Relaxed structures: Y3SbO7

In Y3SbO7, one Sb atom in 4 was replaced by Ge, Sn or Bi. All runs used one cell of 44 atoms, in which the atoms and the lattice relaxed.

Y3SbO7 (Cmcm), relaxed in r2SCAN:
{"group": "Cmcm", "cell": {"a": 7.422, "b": 10.495, "c": 7.462}, "sites": [["O", "4c", 0, 0.1297, 0.75], ["O", "4c", 0, 0.1376, 0.25], ["O", "4c", 0, 0.4322, 0.25], ["O", "16h", 0.1959, 0.3755, 0.5299], ["Sb", "4b", 0, 0.5, 0], ["Y", "4a", 0, 0, 0], ["Y", "8g", 0.2343, 0.2656, 0.25]]}

Y3SbO7 (Cmcm), relaxed in r2SCAN+rVV10:
{"group": "Cmcm", "cell": {"a": 7.398, "b": 10.469, "c": 7.446}, "sites": [["O", "4c", 0, 0.1298, 0.75], ["O", "4c", 0, 0.1373, 0.25], ["O", "4c", 0, 0.4319, 0.25], ["O", "16h", 0.1964, 0.3755, 0.53], ["Sb", "4b", 0, 0.5, 0], ["Y", "4a", 0, 0, 0], ["Y", "8g", 0.2342, 0.2658, 0.25]]}

Ge substituting for Sb in Y3SbO7 (Cmcm), 1 in 4, spin-polarized, relaxed in r2SCAN:
{"group": "C2/m", "cell": {"a": 18.142, "b": 7.392, "c": 10.454, "beta": 125.07}, "sites": [["Ge", "2b", 0, 0.5, 0], ["O", "4i", 0.122, 0, 0.2586], ["O", "4i", 0.1222, 0.5, 0.0566], ["O", "4i", 0.1239, 0, 0.9942], ["O", "4i", 0.125, 0.5, 0.7624], ["O", "4i", 0.1252, 0.5, 0.4959], ["O", "4i", 0.1257, 0, 0.5584], ["O", "8j", 0.0147, 0.1971, 0.64], ["O", "8j", 0.0168, 0.3143, 0.1368], ["O", "8j", 0.2352, 0.1972, 0.8603], ["O", "8j", 0.2354, 0.3017, 0.36], ["Sb", "2c", 0, 0, 0.5], ["Sb", "4i", 0.2476, 0.5, 0.2471], ["Y", "2a", 0, 0, 0], ["Y", "2d", 0, 0.5, 0.5], ["Y", "4i", 0.2488, 0.5, 0.7513], ["Y", "8j", 0.1242, 0.2683, 0.8933], ["Y", "8j", 0.1247, 0.236, 0.39]]}

Ge substituting for Sb in Y3SbO7 (Cmcm), 1 in 4, spin-polarized, relaxed in PBEsol:
{"group": "C2/m", "cell": {"a": 18.092, "b": 7.346, "c": 10.419, "beta": 125.04}, "sites": [["Ge", "2b", 0, 0.5, 0], ["O", "4i", 0.1223, 0.5, 0.0547], ["O", "4i", 0.1226, 0, 0.2582], ["O", "4i", 0.1243, 0, 0.9946], ["O", "4i", 0.125, 0.5, 0.4957], ["O", "4i", 0.125, 0.5, 0.7619], ["O", "4i", 0.1255, 0, 0.5543], ["O", "8j", 0.0151, 0.1997, 0.6406], ["O", "8j", 0.0163, 0.311, 0.137], ["O", "8j", 0.2349, 0.1996, 0.8604], ["O", "8j", 0.2356, 0.299, 0.3606], ["Sb", "2c", 0, 0, 0.5], ["Sb", "4i", 0.2479, 0.5, 0.2476], ["Y", "2a", 0, 0, 0], ["Y", "2d", 0, 0.5, 0.5], ["Y", "4i", 0.2488, 0.5, 0.7507], ["Y", "8j", 0.1238, 0.2684, 0.894], ["Y", "8j", 0.1241, 0.2363, 0.3885]]}

Ge substituting for Sb in Y3SbO7 (Cmcm), 1 in 4, spin-polarized, relaxed in r2SCAN+rVV10:
{"group": "C2/m", "cell": {"a": 18.099, "b": 7.368, "c": 10.429, "beta": 125.05}, "sites": [["Ge", "2c", 0, 0, 0.5], ["O", "4i", 0.1221, 0, 0.5564], ["O", "4i", 0.1221, 0.5, 0.7584], ["O", "4i", 0.1238, 0.5, 0.494], ["O", "4i", 0.125, 0, 0.2621], ["O", "4i", 0.1252, 0, 0.9958], ["O", "4i", 0.1257, 0.5, 0.0582], ["O", "8j", 0.0147, 0.3025, 0.1401], ["O", "8j", 0.0169, 0.1861, 0.6369], ["O", "8j", 0.2352, 0.3024, 0.3603], ["O", "8j", 0.2354, 0.1988, 0.86], ["Sb", "2b", 0, 0.5, 0], ["Sb", "4i", 0.2475, 0, 0.747], ["Y", "2a", 0, 0, 0], ["Y", "2d", 0, 0.5, 0.5], ["Y", "4i", 0.2489, 0, 0.2514], ["Y", "8j", 0.1241, 0.2316, 0.3933], ["Y", "8j", 0.1247, 0.2641, 0.8902]]}

Sn substituting for Sb in Y3SbO7 (Cmcm), 1 in 4, relaxed in r2SCAN:
{"group": "C2/m", "cell": {"a": 18.236, "b": 7.408, "c": 10.531, "beta": 125.01}, "sites": [["O", "4i", 0.1239, 0.5, 0.4871], ["O", "4i", 0.1242, 0.5, 0.7546], ["O", "4i", 0.1247, 0, 0.6939], ["O", "4i", 0.1271, 0, 0.2565], ["O", "4i", 0.1277, 0.5, 0.2003], ["O", "4i", 0.1283, 0, 0.9923], ["O", "8j", 0.0135, 0.2924, 0.8867], ["O", "8j", 0.0157, 0.1966, 0.3923], ["O", "8j", 0.2326, 0.1986, 0.6092], ["O", "8j", 0.2345, 0.3046, 0.1103], ["Sb", "2c", 0, 0, 0.5], ["Sb", "4i", 0.2498, 0, 0.7488], ["Sn", "2b", 0, 0.5, 0], ["Y", "2a", 0, 0, 0], ["Y", "2d", 0, 0.5, 0.5], ["Y", "4i", 0.2488, 0.5, 0.7479], ["Y", "8j", 0.1241, 0.2349, 0.8594], ["Y", "8j", 0.1244, 0.2656, 0.3559]]}

Sn substituting for Sb in Y3SbO7 (Cmcm), 1 in 4, relaxed in PBEsol:
{"group": "C2/m", "cell": {"a": 18.177, "b": 7.372, "c": 10.484, "beta": 124.94}, "sites": [["O", "4i", 0.1239, 0.5, 0.4876], ["O", "4i", 0.1242, 0.5, 0.7548], ["O", "4i", 0.1247, 0, 0.697], ["O", "4i", 0.1271, 0, 0.2566], ["O", "4i", 0.1275, 0.5, 0.2028], ["O", "4i", 0.1283, 0, 0.9927], ["O", "8j", 0.0133, 0.2902, 0.8862], ["O", "8j", 0.0157, 0.1991, 0.3919], ["O", "8j", 0.2327, 0.2009, 0.6089], ["O", "8j", 0.2345, 0.3022, 0.1098], ["Sb", "2c", 0, 0, 0.5], ["Sb", "4i", 0.2499, 0, 0.749], ["Sn", "2b", 0, 0.5, 0], ["Y", "2a", 0, 0, 0], ["Y", "2d", 0, 0.5, 0.5], ["Y", "4i", 0.2488, 0.5, 0.7482], ["Y", "8j", 0.124, 0.2347, 0.8594], ["Y", "8j", 0.1244, 0.2657, 0.3558]]}

Sn substituting for Sb in Y3SbO7 (Cmcm), 1 in 4, relaxed in r2SCAN+rVV10:
{"group": "C2/m", "cell": {"a": 18.194, "b": 7.384, "c": 10.508, "beta": 125.01}, "sites": [["O", "4i", 0.1239, 0.5, 0.4874], ["O", "4i", 0.1242, 0.5, 0.7547], ["O", "4i", 0.1247, 0, 0.6942], ["O", "4i", 0.1271, 0, 0.2564], ["O", "4i", 0.1276, 0.5, 0.2005], ["O", "4i", 0.1283, 0, 0.9925], ["O", "8j", 0.0136, 0.2921, 0.8868], ["O", "8j", 0.0158, 0.1971, 0.3924], ["O", "8j", 0.2326, 0.199, 0.6091], ["O", "8j", 0.2344, 0.3041, 0.1102], ["Sb", "2c", 0, 0, 0.5], ["Sb", "4i", 0.2498, 0, 0.7488], ["Sn", "2b", 0, 0.5, 0], ["Y", "2a", 0, 0, 0], ["Y", "2d", 0, 0.5, 0.5], ["Y", "4i", 0.2487, 0.5, 0.7479], ["Y", "8j", 0.1241, 0.2349, 0.8592], ["Y", "8j", 0.1244, 0.2656, 0.3557]]}

Bi substituting for Sb in Y3SbO7 (Cmcm), 1 in 4, relaxed in r2SCAN:
{"group": "C2/m", "cell": {"a": 18.276, "b": 7.447, "c": 10.528, "beta": 124.85}, "sites": [["Bi", "2b", 0, 0.5, 0], ["O", "4i", 0.1243, 0.5, 0.4874], ["O", "4i", 0.1247, 0.5, 0.7553], ["O", "4i", 0.1249, 0, 0.6925], ["O", "4i", 0.1263, 0, 0.2557], ["O", "4i", 0.1274, 0, 0.989], ["O", "4i", 0.1288, 0.5, 0.2047], ["O", "8j", 0.0135, 0.2913, 0.8854], ["O", "8j", 0.0146, 0.1953, 0.3906], ["O", "8j", 0.2337, 0.1973, 0.6102], ["O", "8j", 0.2342, 0.3061, 0.11], ["Sb", "2c", 0, 0, 0.5], ["Sb", "4i", 0.2491, 0, 0.7483], ["Y", "2a", 0, 0, 0], ["Y", "2d", 0, 0.5, 0.5], ["Y", "4i", 0.25, 0.5, 0.7499], ["Y", "8j", 0.1257, 0.2644, 0.3619], ["Y", "8j", 0.1259, 0.2328, 0.859]]}

Bi substituting for Sb in Y3SbO7 (Cmcm), 1 in 4, relaxed in PBEsol:
{"group": "C2/m", "cell": {"a": 18.219, "b": 7.409, "c": 10.486, "beta": 124.8}, "sites": [["Bi", "2c", 0, 0, 0.5], ["O", "4i", 0.1243, 0, 0.9879], ["O", "4i", 0.1247, 0, 0.2554], ["O", "4i", 0.1249, 0.5, 0.1955], ["O", "4i", 0.1263, 0.5, 0.7559], ["O", "4i", 0.1274, 0.5, 0.4896], ["O", "4i", 0.1287, 0, 0.7075], ["O", "8j", 0.0133, 0.2111, 0.3848], ["O", "8j", 0.0146, 0.3023, 0.8901], ["O", "8j", 0.2339, 0.3003, 0.11], ["O", "8j", 0.2342, 0.1961, 0.6094], ["Sb", "2b", 0, 0.5, 0], ["Sb", "4i", 0.2492, 0.5, 0.2485], ["Y", "2a", 0, 0, 0], ["Y", "2d", 0, 0.5, 0.5], ["Y", "4i", 0.25, 0.5, 0.7501], ["Y", "8j", 0.1257, 0.2354, 0.8618], ["Y", "8j", 0.1259, 0.2673, 0.3588]]}

Bi substituting for Sb in Y3SbO7 (Cmcm), 1 in 4, relaxed in r2SCAN+rVV10:
{"group": "C2/m", "cell": {"a": 18.232, "b": 7.423, "c": 10.502, "beta": 124.84}, "sites": [["Bi", "2b", 0, 0.5, 0], ["O", "4i", 0.1243, 0.5, 0.4877], ["O", "4i", 0.1247, 0.5, 0.7554], ["O", "4i", 0.1249, 0, 0.6927], ["O", "4i", 0.1262, 0, 0.2558], ["O", "4i", 0.1274, 0, 0.9893], ["O", "4i", 0.1288, 0.5, 0.2049], ["O", "8j", 0.0135, 0.291, 0.8854], ["O", "8j", 0.0147, 0.1958, 0.3906], ["O", "8j", 0.2337, 0.1978, 0.6102], ["O", "8j", 0.2341, 0.3057, 0.1098], ["Sb", "2c", 0, 0, 0.5], ["Sb", "4i", 0.2492, 0, 0.7483], ["Y", "2a", 0, 0, 0], ["Y", "2d", 0, 0.5, 0.5], ["Y", "4i", 0.25, 0.5, 0.7499], ["Y", "8j", 0.1257, 0.2644, 0.3618], ["Y", "8j", 0.1259, 0.2328, 0.8588]]}
